Relaxed structures: La3YS6

In La3YS6, every Y atom was replaced by Al, Sc or Lu. Each began in the structure of La3YS6, and the atoms and the lattice relaxed within its symmetry.

La3YS6 (P3m1), relaxed in r2SCAN (our DFT code):
{"group": "P3m1", "cell": {"a": 4.585, "c": 14.31}, "sites": [["La", "1a", 0, 0, 0.8778], ["La", "1c", "2/3", "1/3", 0.1246], ["La", "1c", "2/3", "1/3", 0.6108], ["S", "1a", 0, 0, 0.1859], ["S", "1a", 0, 0, 0.6738], ["S", "1b", "1/3", "2/3", 0.0046], ["S", "1b", "1/3", "2/3", 0.493], ["S", "1c", "2/3", "1/3", 0.3329], ["S", "1c", "2/3", "1/3", 0.8203], ["Y", "1a", 0, 0, 0.3762]]}

La3YS6 (P3m1), relaxed in vdW-DF3-opt2 (Quantum ESPRESSO):
{"group": "P3m1", "cell": {"a": 4.574, "c": 14.016}, "sites": [["La", "1a", 0, 0, 0.8788], ["La", "1c", "2/3", "1/3", 0.1237], ["La", "1c", "2/3", "1/3", 0.6089], ["S", "1a", 0, 0, 0.1855], ["S", "1a", 0, 0, 0.6728], ["S", "1b", "1/3", "2/3", 0.0045], ["S", "1b", "1/3", "2/3", 0.4924], ["S", "1c", "2/3", "1/3", 0.3349], ["S", "1c", "2/3", "1/3", 0.8204], ["Y", "1a", 0, 0, 0.378]]}

La3YS6 (P3m1), relaxed in r2SCAN+SOC (our DFT code):
{"group": "P3m1", "cell": {"a": 4.585, "c": 14.31}, "sites": [["La", "1a", 0, 0, 0.8778], ["La", "1c", "2/3", "1/3", 0.1245], ["La", "1c", "2/3", "1/3", 0.6108], ["S", "1a", 0, 0, 0.1859], ["S", "1a", 0, 0, 0.6738], ["S", "1b", "1/3", "2/3", 0.0046], ["S", "1b", "1/3", "2/3", 0.493], ["S", "1c", "2/3", "1/3", 0.3329], ["S", "1c", "2/3", "1/3", 0.8203], ["Y", "1a", 0, 0, 0.3762]]}

La3YS6 (P3m1), relaxed in SCAN0 (VASP):
{"group": "P3m1", "cell": {"a": 4.568, "c": 14.292}, "sites": [["La", "1a", 0, 0, 0.8779], ["La", "1c", "2/3", "1/3", 0.125], ["La", "1c", "2/3", "1/3", 0.6118], ["S", "1a", 0, 0, 0.1856], ["S", "1a", 0, 0, 0.6744], ["S", "1b", "1/3", "2/3", 0.0046], ["S", "1b", "1/3", "2/3", 0.4929], ["S", "1c", "2/3", "1/3", 0.332], ["S", "1c", "2/3", "1/3", 0.82], ["Y", "1a", 0, 0, 0.3759]]}

La3AlS6 (P3m1), unstable to distortion according to a learned potential, relaxed in PBEsol (our DFT code):
{"group": "P3m1", "cell": {"a": 4.461, "c": 13.706}, "sites": [["Al", "1a", 0, 0, 0.3732], ["La", "1a", 0, 0, 0.875], ["La", "1c", "2/3", "1/3", 0.1277], ["La", "1c", "2/3", "1/3", 0.591], ["S", "1a", 0, 0, 0.2018], ["S", "1a", 0, 0, 0.6676], ["S", "1b", "1/3", "2/3", 0.0116], ["S", "1b", "1/3", "2/3", 0.4808], ["S", "1c", "2/3", "1/3", 0.3551], ["S", "1c", "2/3", "1/3", 0.8162]]}

La3AlS6 (P3m1), unstable to distortion according to a learned potential, relaxed in r2SCAN+SOC (our DFT code):
{"group": "P3m1", "cell": {"a": 4.488, "c": 14.241}, "sites": [["Al", "1a", 0, 0, 0.3666], ["La", "1a", 0, 0, 0.874], ["La", "1c", "2/3", "1/3", 0.1277], ["La", "1c", "2/3", "1/3", 0.5923], ["S", "1a", 0, 0, 0.2026], ["S", "1a", 0, 0, 0.6701], ["S", "1b", "1/3", "2/3", 0.0135], ["S", "1b", "1/3", "2/3", 0.4842], ["S", "1c", "2/3", "1/3", 0.3501], ["S", "1c", "2/3", "1/3", 0.8189]]}

La3AlS6 (P3m1), unstable to distortion according to a learned potential, relaxed in SCAN0 (VASP):
{"group": "P3m1", "cell": {"a": 4.462, "c": 14.247}, "sites": [["Al", "1a", 0, 0, 0.3654], ["La", "1a", 0, 0, 0.8741], ["La", "1c", "2/3", "1/3", 0.1281], ["La", "1c", "2/3", "1/3", 0.5934], ["S", "1a", 0, 0, 0.2024], ["S", "1a", 0, 0, 0.6709], ["S", "1b", "1/3", "2/3", 0.0139], ["S", "1b", "1/3", "2/3", 0.4838], ["S", "1c", "2/3", "1/3", 0.3487], ["S", "1c", "2/3", "1/3", 0.8191]]}

La3AlS6 (P3m1), unstable to distortion according to a learned potential, relaxed in HSE06 (VASP):
{"group": "P3m1", "cell": {"a": 4.467, "c": 14.19}, "sites": [["Al", "1a", 0, 0, 0.3676], ["La", "1a", 0, 0, 0.8737], ["La", "1c", "2/3", "1/3", 0.1284], ["La", "1c", "2/3", "1/3", 0.5923], ["S", "1a", 0, 0, 0.203], ["S", "1a", 0, 0, 0.6699], ["S", "1b", "1/3", "2/3", 0.0137], ["S", "1b", "1/3", "2/3", 0.483], ["S", "1c", "2/3", "1/3", 0.3504], ["S", "1c", "2/3", "1/3", 0.8181]]}

La3ScS6 (P3m1), unstable to distortion according to a learned potential, relaxed in PBEsol (our DFT code):
{"group": "P3m1", "cell": {"a": 4.523, "c": 13.486}, "sites": [["La", "1a", 0, 0, 0.8767], ["La", "1c", "2/3", "1/3", 0.1296], ["La", "1c", "2/3", "1/3", 0.5961], ["S", "1a", 0, 0, 0.1949], ["S", "1a", 0, 0, 0.6661], ["S", "1b", "1/3", "2/3", 0.0099], ["S", "1b", "1/3", "2/3", 0.482], ["S", "1c", "2/3", "1/3", 0.3489], ["S", "1c", "2/3", "1/3", 0.8181], ["Sc", "1a", 0, 0, 0.3778]]}

La3ScS6 (P3m1), unstable to distortion according to a learned potential, relaxed in vdW-DF3-opt2 (Quantum ESPRESSO):
{"group": "P3m1", "cell": {"a": 4.537, "c": 13.747}, "sites": [["La", "1a", 0, 0, 0.8769], ["La", "1c", "2/3", "1/3", 0.1295], ["La", "1c", "2/3", "1/3", 0.5966], ["S", "1a", 0, 0, 0.1958], ["S", "1a", 0, 0, 0.6674], ["S", "1b", "1/3", "2/3", 0.0098], ["S", "1b", "1/3", "2/3", 0.4824], ["S", "1c", "2/3", "1/3", 0.3471], ["S", "1c", "2/3", "1/3", 0.8177], ["Sc", "1a", 0, 0, 0.3768]]}

La3ScS6 (P3m1), unstable to distortion according to a learned potential, relaxed in r2SCAN+SOC (our DFT code):
{"group": "P3m1", "cell": {"a": 4.544, "c": 14.07}, "sites": [["La", "1a", 0, 0, 0.8759], ["La", "1c", "2/3", "1/3", 0.1297], ["La", "1c", "2/3", "1/3", 0.599], ["S", "1a", 0, 0, 0.196], ["S", "1a", 0, 0, 0.6691], ["S", "1b", "1/3", "2/3", 0.0101], ["S", "1b", "1/3", "2/3", 0.4843], ["S", "1c", "2/3", "1/3", 0.3436], ["S", "1c", "2/3", "1/3", 0.8183], ["Sc", "1a", 0, 0, 0.374]]}

La3ScS6 (P3m1), unstable to distortion according to a learned potential, relaxed in SCAN0 (VASP):
{"group": "P3m1", "cell": {"a": 4.527, "c": 14.058}, "sites": [["La", "1a", 0, 0, 0.8756], ["La", "1c", "2/3", "1/3", 0.13], ["La", "1c", "2/3", "1/3", 0.6002], ["S", "1a", 0, 0, 0.1958], ["S", "1a", 0, 0, 0.6696], ["S", "1b", "1/3", "2/3", 0.0097], ["S", "1b", "1/3", "2/3", 0.4842], ["S", "1c", "2/3", "1/3", 0.3428], ["S", "1c", "2/3", "1/3", 0.818], ["Sc", "1a", 0, 0, 0.374]]}

La3ScS6 (P3m1), unstable to distortion according to a learned potential, relaxed in HSE06 (VASP):
{"group": "P3m1", "cell": {"a": 4.53, "c": 14.012}, "sites": [["La", "1a", 0, 0, 0.8756], ["La", "1c", "2/3", "1/3", 0.13], ["La", "1c", "2/3", "1/3", 0.5998], ["S", "1a", 0, 0, 0.1958], ["S", "1a", 0, 0, 0.6691], ["S", "1b", "1/3", "2/3", 0.0098], ["S", "1b", "1/3", "2/3", 0.4842], ["S", "1c", "2/3", "1/3", 0.3434], ["S", "1c", "2/3", "1/3", 0.8177], ["Sc", "1a", 0, 0, 0.3746]]}

La3LuS6 (P3m1), relaxed in PBEsol (our DFT code):
{"group": "P3m1", "cell": {"a": 4.541, "c": 13.693}, "sites": [["La", "1a", 0, 0, 0.8778], ["La", "1c", "2/3", "1/3", 0.1254], ["La", "1c", "2/3", "1/3", 0.6041], ["Lu", "1a", 0, 0, 0.3782], ["S", "1a", 0, 0, 0.1882], ["S", "1a", 0, 0, 0.6701], ["S", "1b", "1/3", "2/3", 0.0063], ["S", "1b", "1/3", "2/3", 0.4893], ["S", "1c", "2/3", "1/3", 0.3411], ["S", "1c", "2/3", "1/3", 0.8196]]}

La3LuS6 (P3m1), relaxed in r2SCAN+SOC (our DFT code):
{"group": "P3m1", "cell": {"a": 4.561, "c": 14.261}, "sites": [["La", "1a", 0, 0, 0.877], ["La", "1c", "2/3", "1/3", 0.1262], ["La", "1c", "2/3", "1/3", 0.6065], ["Lu", "1a", 0, 0, 0.3752], ["S", "1a", 0, 0, 0.1899], ["S", "1a", 0, 0, 0.6724], ["S", "1b", "1/3", "2/3", 0.0066], ["S", "1b", "1/3", "2/3", 0.4898], ["S", "1c", "2/3", "1/3", 0.3372], ["S", "1c", "2/3", "1/3", 0.8192]]}

La3LuS6 (P3m1), relaxed in SCAN0 (VASP):
{"group": "P3m1", "cell": {"a": 4.551, "c": 14.223}, "sites": [["La", "1a", 0, 0, 0.8769], ["La", "1c", "2/3", "1/3", 0.1267], ["La", "1c", "2/3", "1/3", 0.6075], ["Lu", "1a", 0, 0, 0.3749], ["S", "1a", 0, 0, 0.1894], ["S", "1a", 0, 0, 0.6724], ["S", "1b", "1/3", "2/3", 0.0065], ["S", "1b", "1/3", "2/3", 0.4897], ["S", "1c", "2/3", "1/3", 0.3365], ["S", "1c", "2/3", "1/3", 0.8194]]}

La3LuS6 (P3m1), relaxed in HSE06 (VASP):
{"group": "P3m1", "cell": {"a": 4.555, "c": 14.227}, "sites": [["La", "1a", 0, 0, 0.8769], ["La", "1c", "2/3", "1/3", 0.1259], ["La", "1c", "2/3", "1/3", 0.6085], ["Lu", "1a", 0, 0, 0.3757], ["S", "1a", 0, 0, 0.1885], ["S", "1a", 0, 0, 0.673], ["S", "1b", "1/3", "2/3", 0.0057], ["S", "1b", "1/3", "2/3", 0.4909], ["S", "1c", "2/3", "1/3", 0.3356], ["S", "1c", "2/3", "1/3", 0.8191]]}
